Computed properties of Zr2TiO (C2/c)

This crystal was built from Zr3O (R-3c) by replacing 33.3% of the Zr by Ti in an ordered pattern.

Structure relaxed by r2SCAN in a DFT program. Relaxed separately: the hybrid HSE06, PBEsol and the machine-learned potential SevenNet-l3i5.

Computing times, on virtual CPUs of a shared AMD EPYC server
Method | k-points | One run
r2SCAN | 8×8×8 | 1.8 min on 1 CPU
PBEsol | 8×8×8 | 72 s on 1 CPU
r2SCAN+D3(BJ)-ATM | 8×8×8 | 73 s on 1 CPU
HSE06 | 7×7×7 | 66 s on 6 CPUs
SevenNet-l3i5 | n/a | under 1 s on 1 CPU
PBEsol+DMFT (w2dynamics) | 8×8×8 | not given
One run is the wall time to compute the 8-atom cell from scratch, at fixed geometry with those k-points, plus any analysis of its bands, orbitals and charges, which differs between methods. DMFT's k-points and times are for primitive cells, which can have fewer atoms, and one run covers its bands and all the iterations of its loop.

HSE06 tends to make a metal's bands too wide and its moments too large, so a GGA is often nearer to measurement. The density of states is a broadened average over interpolated bands, and can be 20% or more from the value at the Fermi level itself.

The crystal is monoclinic (C2/c). Its primitive cell in POSCAR format:
Zr2TiO
1.0
2.8133 1.4471 5.0443
-2.8133 1.4471 5.0443
0 -3.1962 5.1393
O Ti Zr
2 2 4
Direct
0.5 0.5 0.5
0 0 0
0.1104 0.3896 0.75
0.8896 0.6104 0.25
0.7587 0.0878 0.4124
0.2413 0.9122 0.5876
0.4122 0.7413 0.0876
0.5878 0.2587 0.9124

Property | Method and value
Formation energy (eV/atom) | r2SCAN gives −1.484, HSE06 gives −1.421, PBEsol gives −1.445, SevenNet-l3i5 gives −1.363
Volume per atom (Å³) | r2SCAN gives 16.57, HSE06 gives 16.41, PBEsol gives 16.09, SevenNet-l3i5 gives 16.99
Bulk modulus (GPa) | PBEsol gives 144, SevenNet-l3i5 gives 158
Density of states within 0.4 eV of E_F (states/eV per atom) | r2SCAN gives 0.63, HSE06 gives 0.40, PBEsol gives 0.71
Shear modulus (GPa) | PBEsol gives 33, SevenNet-l3i5 gives 44
Debye temperature from elasticity (K) | PBEsol gives 305, SevenNet-l3i5 gives 355

It has no band gap in r2SCAN, and the states at the Fermi level are mainly Ti d and Zr d. It has none in HSE06 either. Dynamical mean-field theory (PBEsol+DMFT in w2dynamics; U = 4.6 eV and J = 0.57 eV on Ti d; a static U of 8 eV on O p) describes the paramagnet at 600 K. Such results depend on U and J, and some true Mott insulators stay metals. The paramagnet is a Fermi liquid. It has a mass enhancement of 1.1 and no large unscreened d moment.

At 0 K, r2SCAN finds no imaginary vibration at the zone centre. Its r2SCAN energy of mixing from Zr3O and Ti3O in the R-3c structure is +46 meV/atom.